Tetragonal RbLiHgS2 from first principles

The starting structure is a calculated one, made by putting other elements into a structure from the Materials Project or the Crystallography Open Database and relaxing it with the learned potential PET-OMat.

How was it computed?
VASP relaxed the cell in HSE06, with PBE PAW potentials (Li_sv, S, Rb_sv, Hg), a 520 eV cutoff, Gaussian smearing of 0.02 eV, 25% exact exchange screened at 0.2 1/Å, and energies, forces and stresses corrected to twice the k-points along each axis by r2SCAN's change. A copy was also relaxed with r2SCAN (VASP) and the machine-learned potential PET-OMAD-S.

Computing times, on virtual CPUs of a shared Intel Xeon server
Method | k-points | One run
HSE06 (VASP) | 4×4×4 | 5.4 min on 2 CPUs
r2SCAN (VASP) | 6×6×6 | 77 s on 1 CPU
TASK (VASP) | 6×6×6 | 77 s on 1 CPU
r2SCAN+rVV10 (VASP) | 6×6×6 | 89 s on 1 CPU
B3PW91 (VASP) | 3×3×3 | 92 s on 1 CPU
HSE06+BSE (VASP) | 7×7×7 | 25 min on 16 CPUs
PET-OMAD-S | n/a | under 1 s on 1 CPU
One run is the wall time to compute the 5-atom cell from scratch, at fixed geometry with those k-points, plus any analysis of its bands, orbitals and charges, which differs between methods. Semilocal runs correct the energies, forces and stresses of HSE06 (VASP) for a coarse k-mesh, and a single run's time leaves them out. The time of a method with +BSE in its name includes its semilocal bands and screening, but not the run whose gap it borrows.

Spin-orbit coupling is left out of the properties listed below, though the crystal holds Hg. The formation energy's elemental references include the S8 molecule. Optical values are for the mean permittivity over polarisations, from direct transitions, broadened by 0.1 eV or more, and lack excitons, local fields and phonons. They have a k-mesh of their own (16×16×16), which can leave them a few per cent off. For HSE06 they come from its own bands, often on a coarser mesh. The onset of absorption is not the band gap. In tests on known crystals, it was typically 23% too low in PBEsol and 8% too low in r2SCAN, but 9% too high with the hybrid HSE06. The HSE06 k-mesh is coarse, which can put its gap about 0.05 eV off.

Where are the atoms?
The crystal is tetragonal (I-4m2). Its primitive cell in POSCAR format:
RbLiHgS2
1.0
-4.209 0 0
0 4.209 0
2.1045 -2.1045 -6.9732
Li S Rb Hg
1 2 1 1
Direct
0.25 0.75 0.5
0.6446 0.6446 0.2893
0.3554 0.3554 0.7107
0 0 0
0.75 0.25 0.5

What does the calculation predict?
Method | Band gap (eV) | Formation energy (eV/atom) | Volume per atom (Å³) | Onset of strong absorption (10 per μm), in eV
HSE06 | 2.10 | −0.945 | 24.71 | 3.17
r2SCAN | 1.52 | −1.024 | 24.45 | 2.57
PET-OMAD-S | n/a | −0.909 | 23.48 | n/a

In HSE06 the gap is direct; the valence edge is mainly S p; the conduction edge is mainly Hg s, S s and S p. Local-orbital LDA in the program GPAW disagrees on the band gap, giving 0.92 eV. All-electron LDA in the program Elk disagrees on the band gap, giving 0.95 eV.

What is known of its stability?
At 0 K, PBEsol in the program VASP finds no imaginary vibration at the zone centre.